Relaxed structures: C12H14N2O2S4

In C12H14N2O2S4, every S atom was replaced by Se or Te. Each began in the structure of C12H14N2O2S4, and the atoms and the lattice relaxed within its symmetry.

C12H14N2O2S4 (P21/c), relaxed in HSE06+D3 (VASP):
{"group": "P2_1/c", "cell": {"a": 13.847, "b": 8.143, "c": 6.942, "beta": 104.14}, "sites": [["C", "4e", 0.026, 0.6026, 0.7623], ["C", "4e", 0.1273, 0.5208, 0.8254], ["C", "4e", 0.1967, 0.6176, 0.9895], ["C", "4e", 0.3268, 0.0487, 0.7168], ["C", "4e", 0.3655, 0.5764, 0.9443], ["C", "4e", 0.4599, 0.0049, 0.5385], ["H", "4e", 0.0081, 0.1191, 0.6129], ["H", "4e", 0.0256, 0.0304, 0.8494], ["H", "4e", 0.0316, 0.724, 0.6991], ["H", "4e", 0.1202, 0.104, 0.3783], ["H", "4e", 0.1608, 0.5095, 0.6988], ["H", "4e", 0.1677, 0.6224, 0.1218], ["H", "4e", 0.2068, 0.7432, 0.9431], ["N", "4e", 0.2954, 0.5452, 0.0505], ["O", "4e", 0.3514, 0.6596, 0.7943], ["S", "4e", 0.2622, 0.1045, 0.8726], ["S", "4e", 0.4509, 0.1064, 0.7502]]}

C12H14N2O2S4 (P21/c), relaxed in rVV10 (our DFT code):
{"group": "P2_1/c", "cell": {"a": 13.865, "b": 7.955, "c": 6.777, "beta": 103.8}, "sites": [["C", "4e", 0.0229, 0.6021, 0.7591], ["C", "4e", 0.125, 0.518, 0.8217], ["C", "4e", 0.1942, 0.6177, 0.9913], ["C", "4e", 0.3255, 0.0521, 0.7274], ["C", "4e", 0.3646, 0.5756, 0.9436], ["C", "4e", 0.4594, 0.0056, 0.5398], ["H", "4e", 0.0111, 0.1177, 0.6111], ["H", "4e", 0.0284, 0.7279, 0.6953], ["H", "4e", 0.0291, 0.0284, 0.8559], ["H", "4e", 0.1181, 0.1112, 0.3747], ["H", "4e", 0.1586, 0.5083, 0.6905], ["H", "4e", 0.1644, 0.6219, 0.1273], ["H", "4e", 0.2047, 0.7471, 0.9436], ["N", "4e", 0.2937, 0.5428, 0.0544], ["O", "4e", 0.3497, 0.6612, 0.7877], ["S", "4e", 0.2607, 0.1087, 0.8916], ["S", "4e", 0.4518, 0.1107, 0.7609]]}

C12H14N2O2S4 (P21/c), relaxed in r2SCAN+D3(BJ) (our DFT code):
{"group": "P2_1/c", "cell": {"a": 13.739, "b": 7.965, "c": 6.897, "beta": 103.87}, "sites": [["C", "4e", 0.0235, 0.6011, 0.2628], ["C", "4e", 0.1259, 0.5178, 0.3002], ["C", "4e", 0.1957, 0.6177, 0.2027], ["C", "4e", 0.3291, 0.0515, 0.6055], ["C", "4e", 0.3646, 0.5771, 0.4183], ["C", "4e", 0.4602, 0.0053, 0.9205], ["H", "4e", 0.0105, 0.1154, 0.3965], ["H", "4e", 0.0286, 0.0286, 0.1738], ["H", "4e", 0.0291, 0.7263, 0.329], ["H", "4e", 0.1195, 0.11, 0.7409], ["H", "4e", 0.1592, 0.5077, 0.4604], ["H", "4e", 0.1672, 0.6215, 0.0412], ["H", "4e", 0.2054, 0.746, 0.2594], ["N", "4e", 0.2956, 0.5441, 0.2403], ["O", "4e", 0.3479, 0.6628, 0.5529], ["S", "4e", 0.2659, 0.1096, 0.3831], ["S", "4e", 0.4549, 0.1096, 0.6991]]}

C12H14N2O2Se4 (P21/c), relaxed in rVV10 (our DFT code):
{"group": "P2_1/c", "cell": {"a": 13.927, "b": 8.291, "c": 6.926, "beta": 103.48}, "sites": [["C", "4e", 0.029, 0.6196, 0.2606], ["C", "4e", 0.1295, 0.5354, 0.3008], ["C", "4e", 0.2001, 0.6251, 0.1987], ["C", "4e", 0.3254, 0.0501, 0.5937], ["C", "4e", 0.3676, 0.5771, 0.4094], ["C", "4e", 0.4613, 0.0061, 0.9197], ["H", "4e", 0.0066, 0.122, 0.3987], ["H", "4e", 0.022, 0.0582, 0.1643], ["H", "4e", 0.0362, 0.7455, 0.3125], ["H", "4e", 0.1212, 0.0899, 0.7468], ["H", "4e", 0.1621, 0.5296, 0.4615], ["H", "4e", 0.1706, 0.6292, 0.0375], ["H", "4e", 0.2134, 0.7491, 0.2546], ["N", "4e", 0.2977, 0.5465, 0.2311], ["O", "4e", 0.3515, 0.6654, 0.5423], ["Se", "4e", 0.2529, 0.1067, 0.3504], ["Se", "4e", 0.4591, 0.1254, 0.6864]]}

C12H14N2O2Se4 (P21/c), relaxed in r2SCAN+D3(BJ) (our DFT code):
{"group": "P2_1/c", "cell": {"a": 13.743, "b": 8.215, "c": 7.121, "beta": 102.56}, "sites": [["C", "4e", 0.0286, 0.6145, 0.2652], ["C", "4e", 0.1298, 0.5311, 0.3026], ["C", "4e", 0.2014, 0.6246, 0.207], ["C", "4e", 0.3298, 0.048, 0.6067], ["C", "4e", 0.3671, 0.5769, 0.4117], ["C", "4e", 0.4622, 0.0056, 0.9218], ["H", "4e", 0.0053, 0.1198, 0.3883], ["H", "4e", 0.0234, 0.0503, 0.1654], ["H", "4e", 0.035, 0.7394, 0.3191], ["H", "4e", 0.1226, 0.0934, 0.7469], ["H", "4e", 0.1613, 0.5227, 0.4571], ["H", "4e", 0.1736, 0.6306, 0.0518], ["H", "4e", 0.2133, 0.7481, 0.2636], ["N", "4e", 0.2996, 0.5477, 0.2386], ["O", "4e", 0.3487, 0.6629, 0.5395], ["Se", "4e", 0.2595, 0.106, 0.3747], ["Se", "4e", 0.4631, 0.1196, 0.696]]}

C12H14N2O2Te4 (P21/c), unstable to distortion according to a learned potential, relaxed in rVV10 (our DFT code):
{"group": "P2_1/c", "cell": {"a": 13.332, "b": 9.012, "c": 7.214, "beta": 95.35}, "sites": [["C", "4e", 0.0298, 0.6812, 0.3548], ["C", "4e", 0.1239, 0.5827, 0.3759], ["C", "4e", 0.2058, 0.6485, 0.2657], ["C", "4e", 0.3174, 0.0447, 0.6448], ["C", "4e", 0.3705, 0.5814, 0.4307], ["C", "4e", 0.4621, 0.0065, 0.9303], ["H", "4e", 0.0028, 0.1837, 0.2908], ["H", "4e", 0.0284, 0.1401, 0.0601], ["H", "4e", 0.0474, 0.7036, 0.8974], ["H", "4e", 0.1057, 0.0299, 0.8235], ["H", "4e", 0.1526, 0.5719, 0.5234], ["H", "4e", 0.1793, 0.6568, 0.1178], ["H", "4e", 0.2282, 0.7405, 0.8172], ["N", "4e", 0.2985, 0.5572, 0.2768], ["O", "4e", 0.3565, 0.6729, 0.5553], ["Te", "4e", 0.2249, 0.1035, 0.4141], ["Te", "4e", 0.4609, 0.1466, 0.7013]]}

C12H14N2O2Te4 (P21/c), unstable to distortion according to a learned potential, relaxed in r2SCAN+D3(BJ) (our DFT code):
{"group": "P2_1/c", "cell": {"a": 13.272, "b": 8.933, "c": 7.387, "beta": 95.73}, "sites": [["C", "4e", 0.0309, 0.68, 0.3497], ["C", "4e", 0.1252, 0.5821, 0.3736], ["C", "4e", 0.207, 0.6487, 0.2681], ["C", "4e", 0.3193, 0.0434, 0.6519], ["C", "4e", 0.3703, 0.5811, 0.4314], ["C", "4e", 0.4625, 0.0066, 0.9313], ["H", "4e", 0, 0.6829, 0.2073], ["H", "4e", 0.0281, 0.1378, 0.0713], ["H", "4e", 0.0479, 0.7049, 0.8925], ["H", "4e", 0.1078, 0.0311, 0.8235], ["H", "4e", 0.1536, 0.5727, 0.5173], ["H", "4e", 0.1807, 0.6575, 0.1242], ["H", "4e", 0.229, 0.7404, 0.8192], ["N", "4e", 0.2995, 0.5579, 0.2801], ["O", "4e", 0.3555, 0.6703, 0.5528], ["Te", "4e", 0.2277, 0.1034, 0.4291], ["Te", "4e", 0.4622, 0.1424, 0.7073]]}

C12H14N2O2Se4 (P21/c), held on the lattice of C12H14N2O2S4, relaxed in HSE06+D3 (VASP):
{"group": "P2_1/c", "cell": {"a": 13.847, "b": 8.118, "c": 6.965, "beta": 104.39}, "sites": [["C", "4e", 0.0292, 0.6227, 0.7683], ["C", "4e", 0.1292, 0.5361, 0.8274], ["C", "4e", 0.1988, 0.6245, 0.9991], ["C", "4e", 0.3241, 0.0487, 0.7265], ["C", "4e", 0.3664, 0.5758, 0.9554], ["C", "4e", 0.4611, 0.0063, 0.5411], ["H", "4e", 0.0083, 0.1238, 0.6111], ["H", "4e", 0.021, 0.0626, 0.8577], ["H", "4e", 0.0376, 0.7492, 0.2274], ["H", "4e", 0.1199, 0.0915, 0.3696], ["H", "4e", 0.1633, 0.5314, 0.7019], ["H", "4e", 0.168, 0.626, 0.1286], ["H", "4e", 0.2119, 0.7486, 0.4603], ["N", "4e", 0.2961, 0.5462, 0.062], ["O", "4e", 0.3514, 0.6619, 0.8071], ["Se", "4e", 0.2513, 0.1049, 0.8938], ["Se", "4e", 0.457, 0.121, 0.7693]]}

C12H14N2O2Se4 (P21/c), held on the lattice of C12H14N2O2S4, relaxed in rVV10 (our DFT code):
{"group": "P2_1/c", "cell": {"a": 13.864, "b": 7.953, "c": 6.778, "beta": 103.78}, "sites": [["C", "4e", 0.0262, 0.6247, 0.7689], ["C", "4e", 0.1267, 0.5357, 0.8268], ["C", "4e", 0.1964, 0.6256, 0.004], ["C", "4e", 0.3221, 0.0529, 0.7378], ["C", "4e", 0.3658, 0.5758, 0.9561], ["C", "4e", 0.4604, 0.007, 0.5423], ["H", "4e", 0.012, 0.1225, 0.6064], ["H", "4e", 0.0236, 0.0653, 0.8628], ["H", "4e", 0.0348, 0.7426, 0.2309], ["H", "4e", 0.1175, 0.096, 0.3688], ["H", "4e", 0.1609, 0.5325, 0.6961], ["H", "4e", 0.1652, 0.6267, 0.138], ["H", "4e", 0.2101, 0.7441, 0.4641], ["N", "4e", 0.2944, 0.544, 0.0674], ["O", "4e", 0.3502, 0.6653, 0.8025], ["Se", "4e", 0.2485, 0.109, 0.9151], ["Se", "4e", 0.4572, 0.1287, 0.7788]]}

C12H14N2O2Se4 (P21/c), held on the lattice of C12H14N2O2S4, relaxed in r2SCAN+D3(BJ) (our DFT code):
{"group": "P2_1/c", "cell": {"a": 13.76, "b": 7.96, "c": 6.892, "beta": 103.91}, "sites": [["C", "4e", 0.0272, 0.6258, 0.2592], ["C", "4e", 0.1277, 0.5367, 0.3014], ["C", "4e", 0.1981, 0.6263, 0.1963], ["C", "4e", 0.3252, 0.0513, 0.5932], ["C", "4e", 0.3658, 0.577, 0.4095], ["C", "4e", 0.4611, 0.0067, 0.9194], ["H", "4e", 0.0108, 0.121, 0.3991], ["H", "4e", 0.023, 0.0696, 0.1585], ["H", "4e", 0.0363, 0.7418, 0.8012], ["H", "4e", 0.1186, 0.0937, 0.751], ["H", "4e", 0.1615, 0.5336, 0.462], ["H", "4e", 0.1677, 0.6274, 0.0352], ["H", "4e", 0.2114, 0.7445, 0.7488], ["N", "4e", 0.2961, 0.5456, 0.2307], ["O", "4e", 0.3491, 0.666, 0.5422], ["Se", "4e", 0.2531, 0.1091, 0.351], ["Se", "4e", 0.4593, 0.1251, 0.6863]]}
